Relaxed structures from a DFT study of Re on Si's site in Si3N4 (P31c)

They can include metastable forms and reference structures, such as a clean host or a free molecule. Learned potentials proposed many of the starting structures, and made any amorphous part.

A periodic cell (N48ReSi35, charge -5, atomic moments summing to 1.7 μB), relaxed in r2SCAN:
84
Lattice="3.8763 -6.7139 5.6197 -7.7525 0 5.6197 -3.8763 -6.7139 -5.6197" pbc="T T T"
N -3.881 -6.715 -3.989
N -2.719 -8.893 -2.651
N -6.326 -6.699 -2.6
N -2.649 -4.547 -2.645
N -1.624 -11.078 -1.276
N -5.113 -9.329 -1.328
N -8.781 -6.408 -1.307
N -0.966 -6.425 -1.34
N -5.574 -4.411 -1.283
N -1.187 -2.595 -1.316
Si -3.593 -8.481 -1.184
N -3.876 -6.783 -1.156
Si -5.453 -6.14 -1.175
Si -2.376 -6.11 -0.403
Si -2.349 -2.903 -0.063
Si -1.373 -9.949 0.006
Si -6.217 -9.614 -0.029
Si -7.991 -7.264 -0.027
Si -0.243 -7.348 0.038
Si -5.248 -3.236 -0.039
N -2.748 -9.014 0.137
N -6.368 -6.742 0.172
N -2.756 -4.524 0.232
N -1.175 -10.853 1.499
N -5.613 -9.025 1.5
Re -2.035 -7.454 1.506
N -8.805 -7.019 1.489
N -5.054 -3.979 1.524
N -1.712 -2.308 1.486
Si -10.335 -7.843 1.635
Si -5.517 -7.268 1.609
Si -1.623 -0.577 1.631
Si 0.342 -11.7 1.672
N -4.009 -6.595 1.671
Si -3.616 -4.977 1.68
N -0.018 -7.783 1.938
N -3.868 -11.195 2.476
N -0.048 -4.489 2.5
N -7.758 -4.439 2.455
Si -4.089 -12.871 2.792
Si -2.288 -10.476 2.786
Si -5.215 -10.146 2.769
Si -0.265 -6.254 2.779
Si -8.031 -6.114 2.78
Si 1.541 -3.895 2.816
Si -6.208 -3.78 2.775
Si -9.18 -3.465 2.764
Si -1.394 -3.448 2.776
N -6.501 -11.328 2.977
N -6.385 -6.676 2.967
N -6.559 -2.1 3.024
N -2.642 -8.867 3.078
N 1.534 -6.436 3.062
N -2.733 -4.488 3.08
N -5.04 -9.341 4.304
N -5.591 -4.385 4.302
Si -6.433 -12.296 4.42
Si -3.554 -8.415 4.397
N -3.892 -6.705 4.429
N -1.006 -6.315 4.423
Si -5.533 -6.143 4.383
Si -2.576 -5.588 4.415
Si -7.47 -1.692 4.429
Si 2.295 -6.06 4.485
N -7.722 -9.021 5.178
N -0.022 -8.899 5.29
N -3.916 -2.24 5.282
Si -6.177 -9.63 5.585
Si -0.227 -7.221 5.635
Si -5.261 -3.284 5.6
N -6.346 -6.711 5.746
N -6.531 -11.321 5.801
N -2.66 -8.804 5.83
N 1.432 -6.711 5.841
N -2.719 -4.581 5.824
N -6.533 -2.12 5.81
N -5.469 -9.052 7.071
N -5.061 -4.081 7.132
Si -2.65 -7.805 7.239
N -1.051 -7.027 7.168
Si -3.617 -5.06 7.241
Si -5.851 -7.356 7.282
N -3.971 -6.725 7.254
N -3.853 -6.708 10.101

A periodic cell (N48ReSi35, charge -4, atomic moments summing to 0.8 μB), relaxed in r2SCAN:
84
Lattice="3.8763 -6.7139 5.6197 -7.7525 0 5.6197 -3.8763 -6.7139 -5.6197" pbc="T T T"
N -3.856 -6.753 -3.969
N -2.669 -8.86 -2.597
N -6.361 -6.802 -2.584
N -2.651 -4.622 -2.601
N -5.607 -4.499 -1.356
N -1.622 -11.119 -1.324
N -5.085 -9.312 -1.302
N -8.802 -6.437 -1.274
N -1.059 -6.425 -1.274
N -1.162 -2.628 -1.273
N -3.898 -6.744 -1.177
Si -5.535 -6.184 -1.168
Si -3.565 -8.449 -1.131
Si -2.591 -5.616 -1.15
Si -1.414 -9.998 0.012
Si -6.212 -9.591 -0.013
Si -7.996 -7.281 -0.001
Si -2.282 -2.909 0.041
Si -0.29 -7.265 0.078
N -2.709 -8.949 0.185
N -6.378 -6.755 0.215
N -2.669 -4.581 0.209
N -1.176 -11.01 1.415
N -5.075 -4.026 1.416
N -5.68 -9.01 1.511
N -8.797 -7.042 1.533
N -1.591 -2.328 1.527
Si 0.321 -11.771 1.607
Si -10.316 -7.873 1.642
Si -5.504 -7.28 1.648
N -0.989 -6.943 1.556
Si -3.651 -5.025 1.611
Si -1.614 -0.596 1.649
N -3.962 -6.672 1.665
Re -2.564 -8.321 2.326
N -3.882 -11.31 2.448
N -7.791 -4.48 2.477
N 0.016 -4.465 2.528
Si -2.318 -10.558 2.694
Si -6.188 -3.807 2.693
Si -4.12 -12.942 2.815
Si -4.992 -10.016 2.779
Si -8.004 -6.171 2.823
Si -0.223 -6.17 2.812
Si 1.584 -3.824 2.807
Si -1.355 -3.456 2.815
Si -9.135 -3.444 2.81
N -6.44 -11.271 3.004
N -6.386 -6.703 3.038
N -2.661 -4.576 3
N -6.586 -2.127 2.987
N 1.44 -6.679 3.05
N -1.364 -8.897 3.572
Si -3.646 -8.313 4.341
N -5.645 -4.362 4.29
Si -6.421 -12.264 4.406
N -5.109 -9.292 4.383
N -0.969 -6.269 4.415
Si -5.565 -6.092 4.448
Si -2.581 -5.572 4.426
Si -7.442 -1.699 4.425
Si 2.272 -6.119 4.454
N -3.958 -6.586 4.567
Si -1.379 -9.804 5.255
N -3.917 -2.243 5.257
N -7.799 -8.96 5.364
N 0.087 -8.89 5.505
Si -6.226 -9.597 5.632
Si -0.197 -7.21 5.65
Si -5.248 -3.286 5.581
N -6.501 -11.306 5.836
N -2.715 -8.775 5.782
N -6.364 -6.731 5.826
N -2.684 -4.554 5.819
N -6.517 -2.121 5.816
N 1.46 -6.708 5.855
N -5.037 -4.082 7.127
N -5.603 -9.014 7.173
Si -2.604 -7.841 7.203
N -1.067 -7.032 7.155
Si -5.534 -7.266 7.253
N -3.896 -6.685 7.289
Si -3.526 -4.979 7.274
N -3.854 -6.707 10.081

A periodic cell (N48ReSi35, charge -4, atomic moments summing to 0.9 μB), relaxed in r2SCAN:
84
Lattice="3.8763 -6.7139 5.6197 -7.7525 0 5.6197 -3.8763 -6.7139 -5.6197" pbc="T T T"
N -3.945 -6.685 -4.031
N -2.907 -8.8 -2.719
N -6.432 -6.707 -2.587
N -2.635 -4.63 -2.599
N -5.105 -9.349 -1.262
N -1.05 -6.403 -1.266
N -5.612 -4.415 -1.256
N -1.181 -2.673 -1.281
Si -3.599 -8.433 -1.18
N -3.941 -6.709 -1.19
N -8.809 -6.429 -1.22
Si -5.58 -6.153 -1.199
Si -2.602 -5.615 -1.179
Re -1.268 -10.516 -0.639
Si -6.238 -9.649 0.015
Si -8.008 -7.278 0.004
Si -0.22 -7.3 0.002
Si -5.271 -3.303 -0.003
Si -2.338 -2.899 0
N -2.65 -8.828 0.138
N -6.355 -6.757 0.233
N -2.696 -4.601 0.22
N -5.605 -9.062 1.548
N -1.043 -7.021 1.528
N -5.058 -4.121 1.525
N -1.754 -2.341 1.549
Si 0.289 -11.7 1.597
N -1.076 -10.749 1.581
Si -2.544 -7.905 1.552
Si -10.401 -7.813 1.574
Si -5.519 -7.323 1.643
N -8.814 -7.064 1.551
N -3.888 -6.752 1.639
Si -3.579 -5.053 1.645
Si -1.706 -0.583 1.67
N -3.713 -11.153 2.408
N -7.775 -4.511 2.476
N -0.071 -4.494 2.502
Si -4.298 -12.76 2.793
N -5.965 -11.717 2.798
Si -2.191 -10.506 2.772
Si -5.092 -10.21 2.758
Si -8.01 -6.199 2.818
Si -0.239 -6.175 2.824
Si -6.214 -3.844 2.784
Si -9.128 -3.465 2.788
Si -1.389 -3.457 2.827
Si 1.514 -3.774 2.874
N -2.636 -8.827 3.015
N -6.346 -6.705 3.028
N -2.683 -4.622 3.047
N -6.588 -2.167 2.988
N 1.383 -6.727 3.058
N -7.934 -11.005 3.539
N -4.984 -9.4 4.31
N -5.594 -4.403 4.301
Si -6.532 -12.258 4.404
Si -3.56 -8.429 4.415
N -1.072 -6.424 4.362
Si -7.476 -1.713 4.415
N -3.909 -6.734 4.456
Si -5.533 -6.136 4.47
Si 2.212 -6.064 4.54
Si -2.605 -5.59 4.508
N -7.618 -8.866 5.232
N -0.048 -9.01 5.267
N -3.915 -2.251 5.323
Si -6.166 -9.6 5.606
Si -0.259 -7.322 5.617
Si -5.281 -3.286 5.604
N -2.663 -8.841 5.827
N 1.374 -6.891 5.834
N -6.54 -2.107 5.781
N -6.416 -11.304 5.876
N -6.345 -6.667 5.87
N -2.778 -4.584 5.877
N -5.532 -9.02 7.149
N -1.045 -7.104 7.134
N -5.205 -4.11 7.069
Si -2.611 -7.821 7.245
Si -5.531 -7.269 7.288
N -3.911 -6.694 7.286
Si -3.679 -4.931 7.515
N -3.902 -6.774 10.056

A periodic cell (N48ReSi35, charge -5), relaxed in r2SCAN:
84
Lattice="3.8763 -6.7139 5.6197 -7.7525 0 5.6197 -3.8763 -6.7139 -5.6197" pbc="T T T"
N -3.694 -6.74 -4.116
Si -5.432 -6.937 -3.974
N -2.66 -8.849 -2.676
N -2.607 -4.583 -2.633
N -6.433 -6.911 -2.479
N -1.705 -11.175 -1.423
N -4.99 -9.344 -1.306
Si -3.532 -8.357 -1.251
N -3.904 -6.649 -1.289
N -8.805 -6.515 -1.307
N -1.009 -6.392 -1.299
N -1.136 -2.613 -1.287
Si -5.528 -6.074 -1.239
Si -2.56 -5.563 -1.221
N -5.63 -4.347 -1.224
Si -6.103 -9.599 -0.009
Si -7.899 -7.277 -0.042
Si -0.251 -7.33 -0.002
Si -5.253 -3.257 0.002
Si -2.283 -2.821 0.027
N -2.624 -8.604 0.074
N -6.275 -6.718 0.208
N -2.648 -4.546 0.19
Re -1.395 -10.287 0.594
Si 0.289 -11.643 1.509
N -5.542 -9.021 1.54
N -8.667 -7.086 1.514
N -1.007 -6.97 1.529
N -4.998 -4.069 1.536
N -1.656 -2.223 1.519
Si -2.386 -8.059 1.63
Si -10.233 -7.856 1.578
Si -5.42 -7.271 1.624
Si -3.522 -5.044 1.613
N -3.812 -6.718 1.657
N -1.488 -11.865 1.913
N 0.001 -4.457 2.421
N -7.723 -4.473 2.495
N -3.904 -11.189 2.623
Si -2.223 -10.467 2.723
Si -1.332 -3.383 2.745
Si -4.079 -12.89 2.837
Si -7.945 -6.171 2.797
Si -0.192 -6.146 2.774
Si -6.158 -3.813 2.783
Si 1.586 -3.82 2.792
Si -9.099 -3.44 2.792
Si -5.203 -10.125 2.866
N -6.508 -11.293 3.036
N 1.41 -6.76 2.996
N -6.291 -6.673 3.007
N -2.613 -4.564 3.01
N -6.525 -2.127 3.008
N -2.788 -8.78 3.13
N -1.006 -6.377 4.324
N -5.533 -4.383 4.306
N -5.09 -9.251 4.37
Si 2.267 -6.096 4.399
Si -2.536 -5.562 4.427
Si -7.419 -1.682 4.438
Si -6.393 -12.297 4.466
Si -3.625 -8.366 4.498
N -3.875 -6.646 4.505
Si -5.507 -6.118 4.45
N -0.018 -8.95 5.31
N -3.804 -2.254 5.276
N -7.716 -8.962 5.363
Si -0.197 -7.258 5.595
Si -5.164 -3.27 5.572
Si -6.212 -9.643 5.656
N 1.441 -6.812 5.73
N -6.165 -11.35 5.842
N -6.337 -6.69 5.824
N -2.622 -4.569 5.838
N -6.433 -2.134 5.768
N -2.647 -8.793 5.864
N -5.484 -9.016 7.141
N -1.023 -6.985 7.127
N -5.01 -4.071 7.097
Si -5.516 -7.291 7.231
Si -2.551 -7.799 7.261
N -3.875 -6.686 7.262
Si -3.548 -4.986 7.269
N -3.847 -6.708 10.025

A periodic cell (N96ReSi71, charge +3), relaxed in r2SCAN:
168
Lattice="0 13.4278 0 11.6288 6.7139 0 -3.8763 6.7139 -11.2395" pbc="T T T"
Si 7.556 19.758 -11.236
N -2.861 8.914 -11.088
N 1.246 11.314 -11.029
N 5.292 13.408 -11.031
N -2.432 13.455 -11.016
N 1.21 15.565 -11.03
N -2.626 18.013 -11.03
N 5.109 18.021 -11.03
N 1.418 20.121 -11.023
N 5.084 22.272 -11.028
N 2.712 9.334 -9.717
N -1.698 11.115 -9.71
N 2.849 13.118 -9.713
N -1.158 16.042 -9.724
N 2.22 17.827 -9.73
N 6.732 19.828 -9.715
N -1.049 19.86 -9.721
N 6.058 24.533 -9.717
Si 1.318 12.3 -9.6
Si 6.112 12.827 -9.599
Si -1.617 12.866 -9.591
N 0.006 13.426 -9.601
N 7.749 13.4 -9.609
Si 0.312 15.128 -9.607
Si 8.13 15.051 -9.563
N 6.592 15.989 -9.609
Si -2.551 18.992 -9.605
Si 2.235 19.563 -9.601
N 3.875 20.148 -9.602
Si 4.184 21.866 -9.6
Si 5.192 19.08 -9.512
N 0 8.95 -8.763
N 3.857 15.659 -8.75
N 7.751 22.375 -8.762
Si -2.302 16.311 -8.45
Si -0.22 7.263 -8.436
Si 1.573 9.604 -8.437
Si -1.327 9.993 -8.418
Si 3.644 13.961 -8.431
Si 2.5 16.703 -8.436
Si 7.541 20.703 -8.411
Si 6.401 23.411 -8.436
Si 5.369 16.302 -8.318
N -2.611 8.823 -8.218
N 1.196 11.287 -8.221
N -2.456 13.441 -8.216
N 5.308 13.475 -8.227
N 1.237 15.542 -8.22
N -2.664 17.997 -8.218
N 5.086 18.001 -8.204
N 1.42 20.156 -8.218
N 5.124 22.249 -8.219
N -1.024 7.017 -6.906
N 2.184 9.027 -6.91
N -1.162 10.81 -6.901
N 6.589 10.807 -6.908
N 2.848 13.729 -6.903
N -1.688 15.736 -6.922
N 6.054 15.729 -6.861
N 2.714 17.52 -6.91
N 6.714 20.435 -6.909
Si 2.24 7.298 -6.792
Si 0.316 11.726 -6.79
Si 8.063 11.715 -6.799
N -0.001 13.426 -6.791
N 7.757 13.422 -6.795
Si -1.627 14.005 -6.795
Si 6.125 13.986 -6.777
Si 1.316 14.544 -6.799
Si 9.079 14.535 -6.776
Si 4.169 18.448 -6.765
N 3.873 20.143 -6.796
Si 5.19 21.267 -6.788
N 0.005 17.906 -5.955
N 3.874 11.187 -5.94
N 7.749 17.895 -5.942
Si -1.341 16.873 -5.67
Si -0.211 6.163 -5.635
Si 2.523 10.151 -5.632
Si 5.443 10.535 -5.631
Si 3.647 12.869 -5.622
Si 6.403 16.872 -5.596
Si 1.57 17.249 -5.631
Si 9.321 17.243 -5.63
Si 7.526 19.582 -5.632
N 1.423 6.694 -5.407
N 5.088 8.847 -5.406
N 1.247 11.312 -5.41
N 8.997 11.301 -5.411
N 5.295 13.391 -5.404
N 1.214 15.562 -5.417
N 8.952 15.557 -5.41
N 5.113 18.02 -5.404
N 9.167 20.12 -5.418
N -1.023 6.406 -4.1
N 2.714 9.326 -4.104
N 6.067 11.105 -4.094
N 2.843 13.122 -4.088
N -1.158 16.037 -4.137
N 6.59 16.039 -4.083
N 2.182 17.826 -4.098
N 9.946 17.816 -4.107
N 6.71 19.831 -4.107
Si 2.242 6.132 -3.986
N 3.869 6.709 -3.982
Si 4.18 8.409 -3.993
Si 1.317 12.299 -3.988
Si 9.078 12.317 -4.011
Si 6.115 12.841 -3.981
N -0.006 13.421 -3.98
N 7.75 13.418 -3.971
Si 0.316 15.115 -4.013
Si 8.06 15.125 -3.984
Si 5.182 19.017 -3.985
Si 10 19.542 -4.018
N 7.737 8.929 -3.126
N 0.002 8.953 -3.127
N 3.873 15.659 -3.13
Si 9.285 9.606 -2.954
Si 7.508 7.227 -2.824
Si -0.214 7.271 -2.838
Si 1.579 9.604 -2.83
Si 6.367 9.968 -2.832
Si 3.653 13.975 -2.818
Si 5.445 16.315 -2.815
Si 2.526 16.692 -2.84
Si 10.278 16.701 -2.826
N 1.417 6.72 -2.589
N 5.108 8.816 -2.599
N 1.216 11.287 -2.603
N 8.988 11.282 -2.605
N 5.293 13.439 -2.59
N 8.995 15.544 -2.605
N 1.217 15.556 -2.61
N 5.086 18.002 -2.602
N 9.148 20.109 -2.627
N 9.939 8.941 -1.384
N 2.733 4.079 -1.293
N 6.722 7.016 -1.284
N 2.198 9.031 -1.298
N 6.596 10.784 -1.29
Si 8.003 11.746 -1.268
N 10.587 13.746 -1.295
N 2.838 13.766 -1.267
N 6.06 15.74 -1.282
N 10.465 17.524 -1.289
Si 4.212 5.017 -1.181
N 3.879 6.708 -1.172
Si 9.987 7.125 -1.216
Si 2.266 7.308 -1.193
Si 5.19 7.833 -1.172
Si 0.329 11.69 -1.179
N 0.003 13.399 -1.18
N 7.749 13.426 -1.167
Si 6.101 14.016 -1.168
Si 1.294 14.538 -1.218
Si 9.054 14.572 -1.184
N 0.075 4.591 -0.353
N 3.877 11.199 -0.318
N 7.753 17.899 -0.324
Si 1.658 3.836 -0.002
Si 7.513 6.151 -0.006
Si 2.534 10.147 -0.015
Re 10.341 10.103 -0.015
Si 5.438 10.535 -0.006
Si 3.647 12.883 -0.003
Si 6.4 16.868 -0.008
Si 9.322 17.246 -0.012

A periodic cell (N96ReSi71, charge +1, atomic moments summing to 1.8 μB), relaxed in r2SCAN:
168
Lattice="0 13.4278 0 11.6288 6.7139 0 -3.8763 6.7139 -11.2395" pbc="T T T"
Si 7.549 19.72 -11.229
N -2.877 8.921 -11.084
N 1.255 11.314 -11.025
N 5.3 13.395 -11.038
N -2.432 13.481 -11
N 1.208 15.565 -11.031
N -2.623 18.012 -11.03
N 5.117 18.042 -11.027
N 1.421 20.121 -11.025
N 5.077 22.271 -11.029
N 2.72 9.333 -9.711
N -1.671 11.116 -9.711
N 2.855 13.122 -9.713
N -1.152 16.049 -9.721
N 2.19 17.826 -9.718
N -1.038 19.848 -9.718
N 6.728 19.841 -9.706
N 6.063 24.533 -9.718
Si 1.325 12.304 -9.6
Si 6.117 12.836 -9.604
Si -1.617 12.866 -9.595
N 0.011 13.428 -9.595
N 7.757 13.402 -9.605
Si 0.318 15.131 -9.605
Si -2.551 18.999 -9.608
Si 5.193 19.023 -9.589
Si 2.246 19.561 -9.603
N 3.876 20.14 -9.596
Si 4.188 21.842 -9.601
Si 8.082 15.078 -9.538
N 6.605 15.993 -9.532
N 0.009 8.947 -8.759
N 7.752 22.377 -8.753
N 3.861 15.665 -8.733
Si -2.303 16.312 -8.451
Si -0.218 7.26 -8.435
Si 1.578 9.603 -8.437
Si -1.326 9.988 -8.427
Si 3.653 13.972 -8.429
Si 2.509 16.704 -8.433
Si 7.533 20.696 -8.423
Si 6.399 23.409 -8.437
Si 5.397 16.319 -8.343
N -2.588 8.808 -8.213
N 1.206 11.289 -8.218
N -2.455 13.443 -8.216
N 5.301 13.451 -8.22
N 1.238 15.543 -8.215
N -2.665 17.998 -8.219
N 5.081 18.012 -8.2
N 1.421 20.156 -8.217
N 5.121 22.252 -8.218
N -1.02 7.011 -6.901
N 2.183 9.025 -6.905
N -1.158 10.804 -6.902
N 6.591 10.806 -6.908
N 2.846 13.725 -6.9
N -1.687 15.737 -6.924
N 2.711 17.526 -6.904
N 6.72 20.442 -6.904
Si 2.241 7.292 -6.791
Si 0.315 11.725 -6.792
Si 8.062 11.722 -6.8
N -0.002 13.425 -6.789
N 7.753 13.425 -6.796
Si -1.631 14.004 -6.797
Si 6.118 13.994 -6.781
Si 1.316 14.546 -6.796
Si 9.082 14.532 -6.778
N 6.029 15.728 -6.845
Si 4.177 18.448 -6.78
N 3.871 20.146 -6.785
Si 5.191 21.263 -6.792
N 3.873 11.184 -5.939
N 0.004 17.903 -5.949
N 7.745 17.889 -5.938
Si -1.347 16.871 -5.663
Si -0.215 6.159 -5.624
Si 2.524 10.15 -5.63
Si 5.445 10.534 -5.629
Si 3.649 12.869 -5.62
Si 6.393 16.864 -5.596
Si 1.571 17.247 -5.628
Si 9.319 17.236 -5.633
Si 7.524 19.578 -5.634
N 1.423 6.691 -5.402
N 5.084 8.847 -5.409
N 1.246 11.311 -5.409
N 9.001 11.311 -5.419
N 5.295 13.388 -5.403
N 1.212 15.559 -5.411
N 8.956 15.551 -5.408
N 5.108 18.018 -5.402
N 9.169 20.107 -5.422
N -1.026 6.399 -4.091
N 2.715 9.325 -4.103
N 6.059 11.106 -4.094
N 2.841 13.119 -4.087
N -1.172 16.03 -4.149
N 6.593 16.04 -4.076
N 2.181 17.823 -4.093
N 9.954 17.802 -4.113
N 6.706 19.823 -4.112
Si 2.243 6.13 -3.979
N 3.87 6.708 -3.977
Si 4.185 8.408 -3.99
Si 1.311 12.301 -3.985
Si 9.071 12.3 -3.993
Si 6.116 12.837 -3.978
N -0.014 13.419 -3.982
N 7.749 13.416 -3.98
Si 0.301 15.119 -4.003
Si 8.061 15.119 -3.983
Si 5.181 19.013 -3.987
Si 9.991 19.53 -4.013
N 7.714 8.919 -3.186
N 0.006 8.946 -3.138
N 3.877 15.658 -3.137
Si 9.272 9.576 -2.928
Si 7.51 7.23 -2.835
Si -0.216 7.264 -2.823
Si 1.578 9.598 -2.828
Si 6.382 9.97 -2.829
Si 3.65 13.977 -2.814
Si 5.448 16.312 -2.808
Si 2.529 16.689 -2.832
Si 10.28 16.688 -2.826
N 1.423 6.727 -2.587
N 5.105 8.821 -2.597
N 1.214 11.282 -2.605
N 8.964 11.261 -2.616
N 5.29 13.439 -2.591
N 1.229 15.546 -2.612
N 8.995 15.537 -2.605
N 5.095 18.002 -2.6
N 9.129 20.063 -2.63
N 9.911 8.885 -1.464
N 2.758 4.062 -1.288
N 6.722 7.015 -1.29
N 2.202 9.032 -1.298
N 6.6 10.786 -1.293
N 2.834 13.768 -1.265
N 10.6 13.766 -1.286
N 6.061 15.734 -1.277
N 10.471 17.507 -1.289
Si 4.217 5.012 -1.178
N 3.881 6.706 -1.169
Si 9.98 7.165 -1.235
Si 2.262 7.305 -1.178
Si 5.193 7.834 -1.174
Si 0.325 11.691 -1.178
Si 8.063 11.712 -1.195
N -0.002 13.388 -1.181
N 7.752 13.415 -1.181
Si 6.12 14.001 -1.172
Si 1.279 14.539 -1.205
Si 9.055 14.554 -1.18
N 0.132 4.63 -0.38
N 3.88 11.199 -0.325
N 7.754 17.898 -0.322
Si 1.646 3.859 -0.009
Si 7.524 6.156 -0.01
Re 10.457 10.03 -0.044
Si 2.539 10.15 -0.015
Si 5.451 10.537 -0.012
Si 3.653 12.884 -0.005
Si 6.406 16.863 -0.004
Si 9.323 17.242 -0.011

A periodic cell (N96ReSi71, charge -1), relaxed in r2SCAN:
168
Lattice="0 13.4278 0 11.6288 6.7139 0 -3.8763 6.7139 -11.2395" pbc="T T T"
Re 6.75 16.627 -11.233
Si 7.54 19.675 -11.221
Si 2.533 23.573 -11.235
N -2.745 8.884 -11.065
N 1.261 11.314 -11.018
N 5.306 13.393 -11.04
N -2.438 13.505 -10.982
N 1.209 15.56 -11.021
N -2.619 18.008 -11.03
N 5.135 18.028 -11.028
N 1.427 20.114 -11.024
N 5.075 22.272 -11.027
N 2.728 9.333 -9.703
N -1.642 11.119 -9.709
N 2.857 13.124 -9.71
N -1.152 16.052 -9.714
N 2.171 17.823 -9.702
N -1.024 19.834 -9.717
N 6.724 19.842 -9.694
N 6.06 24.535 -9.71
Si 1.326 12.307 -9.596
Si 6.122 12.849 -9.605
Si -1.622 12.862 -9.595
N 0.011 13.429 -9.587
N 7.759 13.403 -9.611
Si 0.316 15.131 -9.596
Si 8.02 15.116 -9.579
Si -2.556 19.011 -9.613
Si 5.198 18.974 -9.63
Si 2.254 19.558 -9.598
N 3.881 20.132 -9.589
Si 4.194 21.825 -9.598
N 6.595 15.988 -9.384
N 0.02 8.948 -8.757
N 3.841 15.666 -8.698
N 7.75 22.375 -8.745
Si -0.222 7.262 -8.434
Si 1.583 9.604 -8.433
Si -1.332 9.977 -8.437
Si 3.652 13.974 -8.422
Si -2.307 16.316 -8.447
Si 2.501 16.708 -8.416
Si 7.528 20.688 -8.425
Si 6.399 23.41 -8.434
Si 5.38 16.337 -8.309
N -2.576 8.793 -8.239
N 1.215 11.292 -8.211
N -2.457 13.44 -8.208
N 5.291 13.438 -8.208
N 1.225 15.546 -8.201
N -2.668 18.003 -8.224
N 5.057 18.028 -8.182
N 1.422 20.16 -8.213
N 5.121 22.253 -8.213
N -1.023 7.013 -6.896
N 2.178 9.026 -6.897
N -1.159 10.798 -6.905
N 6.589 10.807 -6.902
N 2.835 13.72 -6.894
N -1.693 15.736 -6.921
N 2.698 17.535 -6.887
N 6.721 20.443 -6.895
Si 2.235 7.293 -6.785
Si 0.31 11.722 -6.79
Si 8.059 11.732 -6.806
N -0.007 13.423 -6.782
N 7.744 13.434 -6.801
Si -1.637 14.002 -6.789
Si 6.107 14.005 -6.777
Si 1.309 14.546 -6.784
Si 9.073 14.544 -6.803
N 5.962 15.728 -6.782
Si 4.169 18.457 -6.773
N 3.865 20.155 -6.769
Si 5.191 21.263 -6.789
N 3.869 11.181 -5.937
N -0.001 17.905 -5.944
N 7.738 17.886 -5.929
Si -1.356 16.874 -5.66
Si -0.223 6.159 -5.617
Si 2.52 10.15 -5.624
Si 5.444 10.534 -5.623
Si 3.646 12.866 -5.619
Si 6.377 16.867 -5.577
Si 1.562 17.245 -5.616
Si 9.317 17.233 -5.635
Si 7.519 19.576 -5.625
N 1.419 6.691 -5.394
N 5.081 8.847 -5.405
N 1.243 11.311 -5.405
N 8.999 11.324 -5.428
N 5.292 13.376 -5.399
N 8.951 15.55 -5.415
N 1.203 15.557 -5.399
N 5.098 18.028 -5.387
N 9.166 20.099 -5.414
N -1.184 16.038 -4.154
N -1.03 6.4 -4.084
N 2.715 9.323 -4.099
N 6.052 11.107 -4.09
N 2.84 13.115 -4.087
N 6.603 16.051 -4.056
N 2.179 17.82 -4.083
N 9.957 17.794 -4.114
N 6.704 19.823 -4.103
Si 2.239 6.128 -3.969
N 3.866 6.708 -3.967
Si 4.187 8.408 -3.981
Si 1.305 12.302 -3.979
Si 9.06 12.298 -3.988
Si 6.118 12.836 -3.974
N -0.02 13.417 -3.978
N 7.745 13.423 -3.989
Si 0.282 15.125 -3.984
Si 8.065 15.121 -3.983
Si 5.184 19.017 -3.976
Si 9.982 19.525 -3.994
N 7.701 8.914 -3.213
N 0.009 8.942 -3.139
N 3.888 15.656 -3.141
Si 9.265 9.576 -2.901
Si 7.525 7.232 -2.827
Si -0.219 7.26 -2.809
Si 1.577 9.594 -2.823
Si 6.391 9.97 -2.821
Si 3.655 13.974 -2.814
Si 5.454 16.314 -2.795
Si 2.535 16.682 -2.821
Si 10.282 16.683 -2.824
N 1.425 6.73 -2.58
N 5.101 8.823 -2.589
N 1.211 11.277 -2.603
N 8.93 11.261 -2.636
N 5.295 13.441 -2.591
N 1.246 15.531 -2.614
N 9 15.532 -2.602
N 5.108 18.005 -2.59
N 9.12 20.026 -2.608
N 9.904 8.875 -1.513
N 2.785 4.051 -1.288
N 6.722 7.017 -1.285
N 2.205 9.032 -1.295
N 6.605 10.78 -1.288
N 2.848 13.745 -1.277
N 10.608 13.775 -1.276
N 6.06 15.73 -1.267
N 10.475 17.496 -1.285
Si 4.219 5.009 -1.171
N 3.881 6.705 -1.161
Si 10.002 7.227 -1.229
Si 2.256 7.301 -1.16
Si 5.193 7.834 -1.167
Si 0.323 11.696 -1.174
Si 8.109 11.684 -1.152
N 0.012 13.383 -1.183
N 7.757 13.408 -1.185
Si 6.135 13.989 -1.17
Si 1.293 14.536 -1.19
Si 9.057 14.542 -1.174
N 0.188 4.641 -0.382
N 3.888 11.189 -0.325
N 7.753 17.898 -0.317
Si 1.645 3.847 -0.01
Si 7.538 6.162 -0.009
Si 2.542 10.15 -0.012
Si 5.462 10.533 -0.009
Si 3.661 12.876 -0.009
Si 9.325 17.244 -0.004
